Relaxed structures: Mg3ZnO4

The amount of Al in Mg3ZnO4 was varied, by putting it in place of one Zn atom in cells of 48 and 32 atoms. In each cell the atoms and the lattice relaxed.

Mg3ZnO4 (R-3m), relaxed in LDA (VASP):
{"group": "R-3m", "cell": {"a": 2.958, "c": 57.762}, "sites": [["Mg", "6c", 0, 0, 0.0623], ["Mg", "6c", 0, 0, 0.1874], ["Mg", "6c", 0, 0, 0.3126], ["O", "3a", 0, 0, 0], ["O", "3b", 0, 0, 0.5], ["O", "6c", 0, 0, 0.1256], ["O", "6c", 0, 0, 0.2507], ["O", "6c", 0, 0, 0.3748], ["Zn", "6c", 0, 0, 0.4374]]}

Al substituting for Zn in Mg3ZnO4 (R-3m), 16.7% Al, relaxed in LDA (VASP):
48
Lattice="0.0001 -5.141 0 -4.4523 2.5705 0.0001 1.4844 -0.857 -19.289" pbc="T T T"
Mg -1.483 -2.571 -18.082
Mg -2.968 0 -18.082
Mg 0.001 0 -18.082
O -2.968 -1.714 -16.922
O 0.001 -1.714 -16.922
O -1.483 0.856 -16.922
Mg 0.001 -3.428 -15.684
Mg -1.483 -0.858 -15.684
Mg -2.967 1.713 -15.684
O -1.483 -2.572 -14.535
O -2.966 -0.001 -14.535
O 0.001 -0.001 -14.535
Zn -2.966 -1.715 -13.275
Zn 0.002 -1.715 -13.275
Zn -1.482 0.855 -13.276
O 0.006 -3.425 -11.977
O -1.484 -0.863 -11.977
O -2.973 1.716 -11.977
Mg -1.484 -2.576 -10.866
Mg -2.963 0.003 -10.866
Mg -0.004 0.003 -10.866
O -2.968 -1.714 -9.564
O 0 -1.714 -9.564
O -1.484 0.857 -9.62
Mg -0.005 -3.43 -8.462
Mg -1.484 -0.852 -8.462
Mg -2.964 1.711 -8.462
O -1.485 -2.712 -7.17
O -2.846 0.071 -7.17
O -0.124 0.072 -7.17
Zn -2.97 -1.713 -6.025
Zn -0.002 -1.713 -6.026
Al -1.485 0.858 -6.016
O -0.12 -3.495 -4.844
O -1.485 -0.719 -4.844
O -2.851 1.646 -4.844
Mg -1.485 -2.568 -3.588
Mg -2.971 -0.001 -3.588
Mg 0.001 -0.001 -3.588
O -2.969 -1.713 -2.45
O 0 -1.713 -2.451
O -1.485 0.857 -2.401
Mg -0.005 -3.43 -1.189
Mg -1.484 -0.852 -1.189
Mg -2.964 1.711 -1.189
O -1.484 -2.565 -0.033
O -2.973 -0.002 -0.033
O -4.448 2.568 -0.033

Al substituting for Zn in Mg3ZnO4 (R-3m), 25% Al, relaxed in LDA (VASP):
32
Lattice="-1.4732 2.5516 0 1.4731 2.5516 0.0051 -1.5396 0.8122 -40.5916" pbc="T T T"
Mg -1.581 4.203 -39.793
O -1.582 2.501 -38.599
Mg -0.111 3.35 -37.388
O -1.586 4.2 -36.22
Zn -1.588 2.498 -34.971
O -0.117 3.347 -33.725
Mg -1.592 4.196 -32.548
O -1.595 2.494 -31.355
Mg -0.124 3.343 -30.093
O -1.468 4.268 -26.466
Al -1.47 2.566 -25.834
O 0.001 3.415 -24.496
Mg -1.475 4.264 -23.303
O -1.477 2.562 -22.11
Mg -0.006 3.411 -20.899
O -0.008 1.709 -19.707
Mg -1.483 2.558 -18.501
O -0.012 3.407 -17.304
Mg -0.014 1.705 -16.096
O -1.49 2.555 -14.93
Zn -0.019 3.404 -13.674
O -0.021 1.702 -12.435
Mg -1.496 2.551 -11.256
O -0.025 3.4 -10.056
Mg -0.027 1.698 -8.85
O -1.502 2.547 -7.682
Zn -0.031 3.397 -6.427
O -0.032 1.695 -5.187
Mg -1.507 2.545 -4.009
O -0.035 3.394 -2.808
Mg -0.037 1.692 -1.604
O 1.434 2.542 -0.405
